Relaxed structures: Cr5Al

In Cr5Al, every Cr atom was replaced by V, Ta or W. Each began in the structure of Cr5Al, and the atoms and the lattice relaxed within its symmetry.

Cr5Al (C2/m), relaxed in PBEsol (our DFT code):
{"group": "C2/m", "cell": {"a": 8.987, "b": 2.839, "c": 5.758, "beta": 108.62}, "sites": [["Al", "2c", 0, 0, 0.5], ["Cr", "2a", 0, 0, 0], ["Cr", "4i", 0.1714, 0.5, 0.8459], ["Cr", "4i", 0.1774, 0.5, 0.3297]]}

Cr5Al (C2/m), relaxed in BEEF-vdW (VASP):
{"group": "C2/m", "cell": {"a": 9.088, "b": 2.874, "c": 5.821, "beta": 108.63}, "sites": [["Al", "2c", 0, 0, 0.5], ["Cr", "2a", 0, 0, 0], ["Cr", "4i", 0.1712, 0.5, 0.8454], ["Cr", "4i", 0.1772, 0.5, 0.3297]]}

Cr5Al (C2/m), relaxed in HSE06 (our DFT code):
{"group": "C2/m", "cell": {"a": 9.011, "b": 2.843, "c": 5.74, "beta": 108.83}, "sites": [["Al", "2c", 0, 0, 0.5], ["Cr", "2a", 0, 0, 0], ["Cr", "4i", 0.1731, 0.5, 0.847], ["Cr", "4i", 0.178, 0.5, 0.3284]]}

V5Al (C2/m), relaxed in PBEsol (our DFT code):
{"group": "C2/m", "cell": {"a": 9.133, "b": 3.067, "c": 5.902, "beta": 104.76}, "sites": [["Al", "2c", 0, 0, 0.5], ["V", "2a", 0, 0, 0], ["V", "4i", 0.1616, 0.5, 0.8404], ["V", "4i", 0.1814, 0.5, 0.3207]]}

V5Al (C2/m), relaxed in BEEF-vdW (VASP):
{"group": "C2/m", "cell": {"a": 9.279, "b": 3.121, "c": 5.943, "beta": 105.53}, "sites": [["Al", "2c", 0, 0, 0.5], ["V", "2a", 0, 0, 0], ["V", "4i", 0.1629, 0.5, 0.8405], ["V", "4i", 0.179, 0.5, 0.3215]]}

V5Al (C2/m), relaxed in HSE06 (our DFT code):
{"group": "C2/m", "cell": {"a": 9.245, "b": 3.171, "c": 5.715, "beta": 105.2}, "sites": [["Al", "2c", 0, 0, 0.5], ["V", "2a", 0, 0, 0], ["V", "4i", 0.1647, 0.5, 0.8383], ["V", "4i", 0.1761, 0.5, 0.323]]}

Ta5Al (C2/m), relaxed in PBEsol (our DFT code):
{"group": "C2/m", "cell": {"a": 10.319, "b": 3.459, "c": 6.119, "beta": 106.83}, "sites": [["Al", "2c", 0, 0, 0.5], ["Ta", "2a", 0, 0, 0], ["Ta", "4i", 0.165, 0.5, 0.829], ["Ta", "4i", 0.1657, 0.5, 0.3316]]}

Ta5Al (C2/m), relaxed in BEEF-vdW (VASP):
{"group": "C2/m", "cell": {"a": 10.422, "b": 3.497, "c": 6.213, "beta": 107.16}, "sites": [["Al", "2c", 0, 0, 0.5], ["Ta", "2a", 0, 0, 0], ["Ta", "4i", 0.165, 0.5, 0.3329], ["Ta", "4i", 0.1657, 0.5, 0.829]]}

Ta5Al (C2/m), relaxed in HSE06 (our DFT code):
{"group": "C2/m", "cell": {"a": 10.343, "b": 3.486, "c": 6.218, "beta": 107.39}, "sites": [["Al", "2c", 0, 0, 0.5], ["Ta", "2a", 0, 0, 0], ["Ta", "4i", 0.1652, 0.5, 0.3327], ["Ta", "4i", 0.1661, 0.5, 0.8299]]}

W5Al (C2/m), relaxed in PBEsol (our DFT code):
{"group": "C2/m", "cell": {"a": 9.86, "b": 3.145, "c": 6.342, "beta": 108.85}, "sites": [["Al", "2c", 0, 0, 0.5], ["W", "2a", 0, 0, 0], ["W", "4i", 0.1674, 0.5, 0.8382], ["W", "4i", 0.1742, 0.5, 0.3337]]}

W5Al (C2/m), relaxed in BEEF-vdW (VASP):
{"group": "C2/m", "cell": {"a": 9.956, "b": 3.179, "c": 6.406, "beta": 108.85}, "sites": [["Al", "2c", 0, 0, 0.5], ["W", "2a", 0, 0, 0], ["W", "4i", 0.1675, 0.5, 0.8379], ["W", "4i", 0.1738, 0.5, 0.3339]]}

W5Al (C2/m), relaxed in HSE06 (our DFT code):
{"group": "C2/m", "cell": {"a": 9.883, "b": 3.155, "c": 6.362, "beta": 108.92}, "sites": [["Al", "2c", 0, 0, 0.5], ["W", "2a", 0, 0, 0], ["W", "4i", 0.1679, 0.5, 0.8392], ["W", "4i", 0.175, 0.5, 0.3335]]}

V5Al (C2/m), held on the lattice of Cr5Al, relaxed in r2SCAN (our DFT code):
{"group": "C2/m", "cell": {"a": 9.036, "b": 2.855, "c": 5.781, "beta": 108.66}, "sites": [["Al", "2c", 0, 0, 0.5], ["V", "2a", 0, 0, 0], ["V", "4i", 0.163, 0.5, 0.8457], ["V", "4i", 0.1773, 0.5, 0.3272]]}

V5Al (C2/m), held on the lattice of Cr5Al, relaxed in PBEsol (our DFT code):
{"group": "C2/m", "cell": {"a": 8.987, "b": 2.839, "c": 5.758, "beta": 108.62}, "sites": [["Al", "2c", 0, 0, 0.5], ["V", "2a", 0, 0, 0], ["V", "4i", 0.1634, 0.5, 0.846], ["V", "4i", 0.1781, 0.5, 0.3271]]}

V5Al (C2/m), held on the lattice of Cr5Al, relaxed in BEEF-vdW (VASP):
{"group": "C2/m", "cell": {"a": 9.088, "b": 2.874, "c": 5.822, "beta": 108.64}, "sites": [["Al", "2c", 0, 0, 0.5], ["V", "2a", 0, 0, 0], ["V", "4i", 0.1636, 0.5, 0.8443], ["V", "4i", 0.1769, 0.5, 0.3273]]}

V5Al (C2/m), held on the lattice of Cr5Al, relaxed in HSE06 (our DFT code):
{"group": "C2/m", "cell": {"a": 9.011, "b": 2.843, "c": 5.739, "beta": 108.83}, "sites": [["Al", "2c", 0, 0, 0.5], ["V", "2a", 0, 0, 0], ["V", "4i", 0.1631, 0.5, 0.8465], ["V", "4i", 0.1771, 0.5, 0.3287]]}
